Relaxed structures: SrNiSiN

Films of SrNiSiN with (100) faces were cut to different thicknesses. Each has the bulk's composition, and bare surfaces. Indices refer to the conventional cell of the ordered crystal (P4/nmm). The in-plane lattice was held at the bulk's, and all atoms relaxed.

The (100) surface of SrNiSiN (P4/nmm), 3.7 Å film, relaxed in r2SCAN:
8
Lattice="3.7726 0 0 0 8.7046 0 0 0 14.8714" pbc="T T F"
Sr 1.886 3.155 6.46
Si 1.886 7.232 6.587
Ni 0 8.429 6.8
N 1.886 5.59 6.851
N 0 3.115 8.021
Ni 1.886 0.275 8.071
Si 0 1.473 8.284
Sr 0 5.549 8.412

The (100) surface of SrNiSiN (P4/nmm), 3.7 Å film, relaxed in PBEsol:
8
Lattice="3.7426 0 0 0 8.6732 0 0 0 14.8714" pbc="T T F"
Sr 1.871 3.139 6.473
Si 1.871 7.21 6.566
Ni 0 8.412 6.778
N 1.871 5.561 6.859
N 0 3.112 8.012
Ni 1.871 0.262 8.093
Si 0 1.463 8.306
Sr 0 5.535 8.398

The (100) surface of SrNiSiN (P4/nmm), 5.6 Å film, relaxed in r2SCAN:
12
Lattice="3.7726 0 0 0 8.7046 0 0 0 16.7429" pbc="T T F"
Si 1.886 7.294 6.368
Sr 1.886 3.211 6.54
N 1.886 5.647 6.582
Ni 0 8.532 6.743
Ni 1.886 0.092 8.371
Si 0 1.352 8.371
N 0 3.079 8.371
Sr 0 5.732 8.371
Ni 0 8.532 10
Sr 1.886 3.211 10.203
N 1.886 5.647 10.161
Si 1.886 7.294 10.375

The (100) surface of SrNiSiN (P4/nmm), 5.6 Å film, relaxed in PBEsol:
12
Lattice="3.7426 0 0 0 8.6732 0 0 0 16.7429" pbc="T T F"
Si 1.871 7.264 6.383
Sr 1.871 3.201 6.558
N 1.871 5.61 6.594
Ni 0 8.504 6.748
Ni 1.871 0.085 8.371
Si 0 1.358 8.371
N 0 3.09 8.371
Sr 0 5.715 8.371
Ni 0 8.504 9.995
N 1.871 5.61 10.149
Sr 1.871 3.201 10.185
Si 1.871 7.264 10.36

The (100) surface of SrNiSiN (P4/nmm), 7.5 Å film, relaxed in r2SCAN:
16
Lattice="3.7726 0 0 0 8.7046 0 0 0 18.6143" pbc="T T F"
Si 1.886 7.171 6.396
Sr 1.886 3.107 6.49
N 1.886 5.531 6.679
Ni 0 8.394 6.758
N 0 2.974 8.185
Si 0 1.275 8.315
Sr 0 5.61 8.362
Ni 1.886 8.699 8.39
Ni 0 0.006 10.225
Sr 1.886 3.094 10.252
Si 1.886 7.429 10.3
N 1.886 5.731 10.429
Ni 1.886 0.31 11.856
N 0 3.173 11.935
Sr 0 5.598 12.124
Si 0 1.533 12.218

The (100) surface of SrNiSiN (P4/nmm), 7.5 Å film, relaxed in PBEsol:
16
Lattice="3.7426 0 0 0 8.6732 0 0 0 18.6143" pbc="T T F"
Si 1.871 7.15 6.425
Sr 1.871 3.097 6.515
N 1.871 5.502 6.694
Ni 0 8.374 6.77
N 0 2.991 8.187
Si 0 1.287 8.329
Sr 0 5.593 8.369
Ni 1.871 8.667 8.393
Ni 0 0.007 10.222
Sr 1.871 3.081 10.245
Si 1.871 7.386 10.285
N 1.871 5.682 10.428
Ni 1.871 0.299 11.845
N 0 3.171 11.92
Sr 0 5.576 12.1
Si 0 1.523 12.189
